Magnetic moments of Gd5Sn2Ge2 (Cmce)

The starting structure is that of Dy5Si2Sb2 (Cmce), with Dy replaced by Gd, Si replaced by Ge, and Sb replaced by Sn.

VASP relaxed the atoms and the lattice in PBE+U, with PBE PAW potentials (Ge_d, Sn_d, Gd), a 520 eV cutoff, Gaussian smearing of 0.1 eV, U = 6 eV on Gd f and 4×4×3 k-points along the computed cell's own vectors. The spins are collinear and spin–orbit coupling is left out, so no moment has an orbital part. An atom's moment is the part within a sphere round it, so the atoms' moments needn't add up to the cell's. In a test, a search of spin orders like the one below ended with antiparallel spins for three in four known antiferromagnets, and with parallel ones for seven in eight ferromagnets.

Computing times, on virtual CPUs of a shared Intel Xeon server
Method | k-points | Work | Runs | Total CPU time
PBE+U (VASP) | 4×4×3 | 1 cell of 18 atoms, relaxed | 7 | 57 h
A total includes any relaxation, mostly from another method's geometry, and further runs for band edges, spin states, other properties or references, whose cells and meshes can differ.

A machine-learned potential finds that the relaxed structure, once disturbed, distorts and gains about 36 meV per atom or more. The PBE+U formation energy is against the pure elements, each relaxed by the same method, and has no fitted corrections. In a test on known compounds, such values lay typically 0.05 eV per atom from measured enthalpies, and over 0.18 in one case of ten. It doesn't show whether the crystal is stable against other compounds.

The crystal is orthorhombic, Cmce (No. 64), with a = 15.485 Å, b = 8.005 Å, c = 7.987 Å. These and the sites are of the conventional cell, and the computed one has 18 atoms.

Element | Site | Position | Spin moment in PBE+U (μB)
Ge | 8f | 0, 0.3782, 0.1222 | −0.05
Sn | 8d | 0.2096, 0, 0 | −0.09
Gd | 16g | 0.1311, 0.1742, 0.3272 | 6.95
Gd | 4a | 0, 0, 0 | 7.05

Property | Method and value
Net spin moment of the 18-atom cell | PBE+U gives 72.97 μB
Formation energy | PBE+U gives −0.747 eV/atom
Volume | PBE+U gives 27.50 Å³ per atom

In PBE+U the state given has parallel spins, and no gap or one of under 0.1 eV. Its spins started with sizes of 7 μB on Gd. The crystal was first relaxed from a start with parallel spins, and two other patterns of signs were then tried at that geometry. The first state is the one given. The nearest other had antiparallel spins that don't cancel, with a net moment of 58.59 μB for this cell, and lay 1 meV per atom of Gd above it. So small a difference leaves the true order open. The relaxation kept the symmetry of the atoms and their starting spins. Any distortions of under 0.02 Å were then averaged out.